Relaxed structures: CaMgMo2N6

Biaxial strain was applied to CaMgMo2N6 in the (010) plane. Positive strain is tensile. Indices refer to the conventional cell of the ordered crystal (Cm). The atoms and the rest of the lattice relaxed, so that the only stress is the imposed one.

CaMgMo2N6 (started in P1), relaxed in PBEsol (VASP) (doubtful: it relaxed to a cell whose proportions differ from the given one's by over 8%):
{"group": "Cm", "cell": {"a": 14.38, "b": 3.552, "c": 5.503, "beta": 100.55}, "sites": [["Ca", "2a", 0.0882, 0.5, 0.3138], ["Mg", "2a", 0.3139, 0, 0.5847], ["Mo", "2a", 0.1699, 0, 0.8944], ["Mo", "2a", 0.352, 0.5, 0.1294], ["N", "2a", 0.0472, 0, 0.9619], ["N", "2a", 0.1624, 0, 0.5604], ["N", "2a", 0.203, 0.5, 0.0443], ["N", "2a", 0.3237, 0, 0.9711], ["N", "2a", 0.3595, 0.5, 0.4572], ["N", "2a", 0.4803, 0.5, 0.0829]]}

CaMgMo2N6 (P1), -2% biaxial strain in the (010) plane, relaxed in r2SCAN (VASP):
10
Lattice="-0.0002 0.0004 3.6325 -5.4272 -0.0179 0.0002 1.2761 -6.9329 -1.817" pbc="T T T"
N -4.497 -4.513 0
Mg -2.402 -4.439 0
Mo -4.38 -2.367 -0.001
N -2.572 -2.302 0
N -5.041 -0.628 -0.001
N 0.744 -6.662 1.815
N -1.621 -4.996 1.817
Mo 0.158 -4.861 1.816
N 0.334 -2.783 1.816
Ca -1.48 -1.201 1.816

CaMgMo2N6 (P1), -2% biaxial strain in the (010) plane, relaxed in PBEsol (VASP) (doubtful: it relaxed to a cell whose proportions differ from the given one's by over 8%):
10
Lattice="-0.0001 0.0002 3.6158 -5.3932 0.0001 0.0002 1.2911 -6.9273 -1.8083" pbc="T T T"
N -4.463 -4.487 0
Mg -2.364 -4.41 0
Mo -4.352 -2.355 0
N -2.541 -2.272 0
N -5.016 -0.619 0
N 0.781 -6.646 1.807
N -1.605 -5.004 1.808
Mo 0.174 -4.856 1.808
N 0.33 -2.784 1.808
Ca -1.456 -1.202 1.808

CaMgMo2N6 (P1), -1% biaxial strain in the (010) plane, relaxed in r2SCAN (VASP):
10
Lattice="0.0006 -0.0008 3.6 -5.4825 -0.0181 -0.001 1.2887 -7.0031 -1.7982" pbc="T T T"
N -4.512 -4.558 -0.001
Mg -2.417 -4.453 0
Mo -4.441 -2.39 0.001
N -2.629 -2.313 0.001
N -5.118 -0.653 0.001
N 0.758 -6.733 1.802
N -1.603 -5.039 1.799
Mo 0.178 -4.922 1.8
N 0.315 -2.826 1.801
Ca -1.498 -1.223 1.801

CaMgMo2N6 (P1), -1% biaxial strain in the (010) plane, relaxed in PBEsol (VASP) (doubtful: it relaxed to a cell whose proportions differ from the given one's by over 8%):
10
Lattice="-0.0002 0.0003 3.5834 -5.4483 0.0001 0.0004 1.3043 -6.9981 -1.7924" pbc="T T T"
N -4.476 -4.531 0
Mg -2.377 -4.423 0
Mo -4.413 -2.379 0
N -2.599 -2.283 0
N -5.093 -0.644 0
N 0.796 -6.717 1.791
N -1.587 -5.045 1.792
Mo 0.194 -4.916 1.792
N 0.309 -2.827 1.791
Ca -1.475 -1.223 1.791

CaMgMo2N6 (P1), +1% biaxial strain in the (010) plane, relaxed in r2SCAN (VASP):
{"group": "Cm", "cell": {"a": 14.53, "b": 3.539, "c": 5.593, "beta": 100.24}, "sites": [["Ca", "2a", 0.4115, 0, 0.6836], ["Mg", "2a", 0.1869, 0.5, 0.4154], ["Mo", "2a", 0.1474, 0, 0.8733], ["Mo", "2a", 0.3309, 0.5, 0.1048], ["N", "2a", 0.0188, 0, 0.9134], ["N", "2a", 0.1428, 0, 0.5515], ["N", "2a", 0.1758, 0.5, 0.0347], ["N", "2a", 0.2966, 0, 0.9551], ["N", "2a", 0.337, 0.5, 0.4331], ["N", "2a", 0.4523, 0.5, 0.035]]}

CaMgMo2N6 (P1), +1% biaxial strain in the (010) plane, relaxed in PBEsol (VASP) (doubtful: it relaxed to a cell whose proportions differ from the given one's by over 8%):
{"group": "Cm", "cell": {"a": 14.524, "b": 3.523, "c": 5.558, "beta": 100.56}, "sites": [["Ca", "2a", 0.411, 0, 0.6848], ["Mg", "2a", 0.1881, 0.5, 0.4179], ["Mo", "2a", 0.1473, 0, 0.8737], ["Mo", "2a", 0.3303, 0.5, 0.1028], ["N", "2a", 0.0194, 0, 0.9177], ["N", "2a", 0.1416, 0, 0.5494], ["N", "2a", 0.1763, 0.5, 0.0339], ["N", "2a", 0.2962, 0, 0.952], ["N", "2a", 0.3383, 0.5, 0.4346], ["N", "2a", 0.4518, 0.5, 0.0332]]}

CaMgMo2N6 (P1), +2% biaxial strain in the (010) plane, relaxed in r2SCAN (VASP):
{"group": "Cm", "cell": {"a": 14.674, "b": 3.511, "c": 5.649, "beta": 100.24}, "sites": [["Ca", "2a", 0.4107, 0, 0.6823], ["Mg", "2a", 0.1886, 0.5, 0.4176], ["Mo", "2a", 0.1468, 0, 0.8761], ["Mo", "2a", 0.3312, 0.5, 0.1024], ["N", "2a", 0.0184, 0, 0.9135], ["N", "2a", 0.1439, 0, 0.5579], ["N", "2a", 0.1756, 0.5, 0.0391], ["N", "2a", 0.2959, 0, 0.9523], ["N", "2a", 0.3375, 0.5, 0.4285], ["N", "2a", 0.4514, 0.5, 0.0303]]}

CaMgMo2N6 (P1), +2% biaxial strain in the (010) plane, relaxed in PBEsol (VASP) (doubtful: it relaxed to a cell whose proportions differ from the given one's by over 8%):
{"group": "Cm", "cell": {"a": 14.668, "b": 3.494, "c": 5.613, "beta": 100.56}, "sites": [["Ca", "2a", 0.4102, 0, 0.6833], ["Mg", "2a", 0.1898, 0.5, 0.4202], ["Mo", "2a", 0.1467, 0, 0.8766], ["Mo", "2a", 0.3305, 0.5, 0.1003], ["N", "2a", 0.019, 0, 0.9181], ["N", "2a", 0.1427, 0, 0.5559], ["N", "2a", 0.1763, 0.5, 0.0385], ["N", "2a", 0.2954, 0, 0.9488], ["N", "2a", 0.3388, 0.5, 0.4297], ["N", "2a", 0.4508, 0.5, 0.0286]]}

CaMgMo2N6 (P1), +2% biaxial strain in the (010) plane, other dimensions held, relaxed in r2SCAN (VASP):
{"group": "Cm", "cell": {"a": 14.674, "b": 3.568, "c": 5.649, "beta": 100.24}, "sites": [["Ca", "2a", 0.4096, 0, 0.6842], ["Mg", "2a", 0.1881, 0.5, 0.4162], ["Mo", "2a", 0.1473, 0, 0.8758], ["Mo", "2a", 0.3309, 0.5, 0.1031], ["N", "2a", 0.0183, 0, 0.9115], ["N", "2a", 0.1455, 0, 0.5578], ["N", "2a", 0.1756, 0.5, 0.0353], ["N", "2a", 0.296, 0, 0.9589], ["N", "2a", 0.3377, 0.5, 0.4289], ["N", "2a", 0.4511, 0.5, 0.0283]]}

CaMgMo2N6 (P1), +2% biaxial strain in the (010) plane, other dimensions held, relaxed in PBEsol (VASP) (doubtful: it relaxed to a cell whose proportions differ from the given one's by over 8%):
10
Lattice="-0.0003 0.0002 3.5522 -5.6134 0.0001 0.0005 1.3438 -7.2101 -1.7767" pbc="T T T"
N -4.551 -4.669 0
Mg -2.429 -4.484 0
Mo -4.589 -2.447 0
N -2.765 -2.322 0
N -5.331 -0.713 0
N 0.819 -6.938 1.776
N -1.538 -5.126 1.776
Mo 0.253 -5.086 1.776
N 0.305 -2.949 1.776
Ca -1.522 -1.315 1.776
